Relaxed structures: Fe3Al2Si3

Films of Fe3Al2Si3 were cut with (010) or (100) faces. Each has the bulk's composition, and bare surfaces. The in-plane lattice was held at the bulk's, and all atoms relaxed.

The (010) surface of Fe3Al2Si3 (P-1), 11.8 Å film, relaxed in PBEsol (Quantum ESPRESSO):
32
Lattice="7.388 -0.0002 0 -1.3158 4.3664 0 0 0 23.8089" pbc="T T F"
Si 2.926 3.166 6.652
Al 0.312 3.742 6.695
Al 6.393 0.905 6.909
Fe 1.247 1.639 7.069
Fe 3.928 1.112 7.325
Si 4.855 2.718 8.552
Si 2.335 0.735 8.858
Fe 2.51 3.095 8.888
Si 0.223 2.416 8.986
Fe 0.112 0.018 9.107
Si 5.173 0.428 9.252
Fe 6.088 1.873 10.698
Fe 1.44 1.506 10.813
Al 1.478 3.871 10.901
Al 3.709 2.421 11.006
Si 6.031 4.229 11.382
Si 5.205 0.544 12.427
Al 0.139 2.352 12.803
Al 2.37 0.902 12.908
Fe 2.408 3.267 12.996
Fe 5.148 2.9 13.111
Si 6.063 4.344 14.557
Fe 5.052 0.389 14.701
Si 3.625 2.357 14.823
Fe 1.338 1.678 14.921
Si 1.513 4.038 14.951
Si 6.381 2.055 15.256
Fe -0.08 3.661 16.484
Fe 2.601 3.133 16.74
Al 4.843 3.868 16.9
Al 3.536 1.031 17.114
Si 0.922 1.607 17.157

The (100) surface of Fe3Al2Si3 (P-1), 8.4 Å film, spin-polarized, relaxed in PBEsol (Quantum ESPRESSO):
32
Lattice="6.2678 -0.0032 0 -1.5164 7.2307 0 0 0 21.1051" pbc="T T F"
Fe 3.424 4.613 6.796
Al 1.102 5.326 6.754
Fe 3.055 6.928 6.917
Si 0.018 1.213 7.062
Si 5.356 3.71 7.401
Al 2.389 0.487 7.82
Fe -1.025 6.169 7.852
Si 2.445 3.249 8.279
Al 4.62 1.197 8.822
Si 3.168 5.593 8.774
Fe 0.342 2.664 9.02
Si 0.05 4.942 9.348
Si 0.762 0.43 9.753
Fe 2.627 1.751 9.978
Al 4.461 3.398 10.295
Fe 2.001 4.443 10.396
Fe 4.43 5.823 10.709
Al 1.971 6.868 10.81
Fe 5.32 1.284 11.128
Si 0.918 2.608 11.352
Si 0.113 5.327 11.757
Fe 1.337 0.375 12.085
Al 3.328 1.838 12.283
Si 3.263 4.673 12.331
Si 3.987 7.017 12.826
Al 5.559 2.549 13.285
Fe 1.188 4.1 13.253
Si 1.075 6.556 13.704
Si 1.662 1.825 14.043
Fe 3.377 3.337 14.188
Fe 3.008 5.653 14.309
Al -0.938 4.943 14.351
